Relaxed structures: SmBi2O4Cl

In SmBi2O4Cl, every Sm atom was replaced by La or Lu. Each began in the structure of SmBi2O4Cl, and the atoms and the lattice relaxed within its symmetry.

LaBi2O4Cl (P4/mmm), relaxed in PBEsol+D3(BJ)+U (VASP):
{"group": "P4/mmm", "cell": {"a": 3.907, "c": 8.801}, "sites": [["Bi", "2h", 0.5, 0.5, 0.2923], ["Cl", "1b", 0, 0, 0.5], ["La", "1a", 0, 0, 0], ["O", "4i", 0, 0.5, 0.1698]]}

LuBi2O4Cl (P4/mmm), relaxed in PBEsol+D3(BJ)+U (VASP):
{"group": "P4/mmm", "cell": {"a": 3.797, "c": 8.621}, "sites": [["Bi", "2h", 0.5, 0.5, 0.286], ["Cl", "1b", 0, 0, 0.5], ["Lu", "1a", 0, 0, 0], ["O", "4i", 0, 0.5, 0.1545]]}

LuBi2O4Cl (P4/mmm), relaxed in r2SCAN (our DFT code):
{"group": "P4/mmm", "cell": {"a": 3.83, "c": 8.951}, "sites": [["Bi", "2h", 0.5, 0.5, 0.2757], ["Cl", "1b", 0, 0, 0.5], ["Lu", "1a", 0, 0, 0], ["O", "4i", 0, 0.5, 0.1503]]}

LuBi2O4Cl (P4/mmm), held on the lattice of SmBi2O4Cl, relaxed in PBEsol (our DFT code):
{"group": "P4/mmm", "cell": {"a": 3.872, "c": 8.91}, "sites": [["Bi", "2h", 0.5, 0.5, 0.2755], ["Cl", "1b", 0, 0, 0.5], ["Lu", "1a", 0, 0, 0], ["O", "4i", 0, 0.5, 0.15]]}

LuBi2O4Cl (P4/mmm), held on the lattice of SmBi2O4Cl, relaxed in PBEsol+D3(BJ)+U (VASP):
{"group": "P4/mmm", "cell": {"a": 3.854, "c": 8.749}, "sites": [["Bi", "2h", 0.5, 0.5, 0.2807], ["Cl", "1b", 0, 0, 0.5], ["Lu", "1a", 0, 0, 0], ["O", "4i", 0, 0.5, 0.1525]]}

LuBi2O4Cl (P4/mmm), held on the lattice of SmBi2O4Cl, relaxed in r2SCAN (our DFT code):
{"group": "P4/mmm", "cell": {"a": 3.892, "c": 9.057}, "sites": [["Bi", "2h", 0.5, 0.5, 0.2707], ["Cl", "1b", 0, 0, 0.5], ["Lu", "1a", 0, 0, 0], ["O", "4i", 0, 0.5, 0.1484]]}

LuBi2O4Cl (P4/mmm), held on the lattice of SmBi2O4Cl, relaxed in HSE06 (our DFT code):
{"group": "P4/mmm", "cell": {"a": 3.881, "c": 9.088}, "sites": [["Bi", "2h", 0.5, 0.5, 0.2694], ["Cl", "1b", 0, 0, 0.5], ["Lu", "1a", 0, 0, 0], ["O", "4i", 0, 0.5, 0.1489]]}
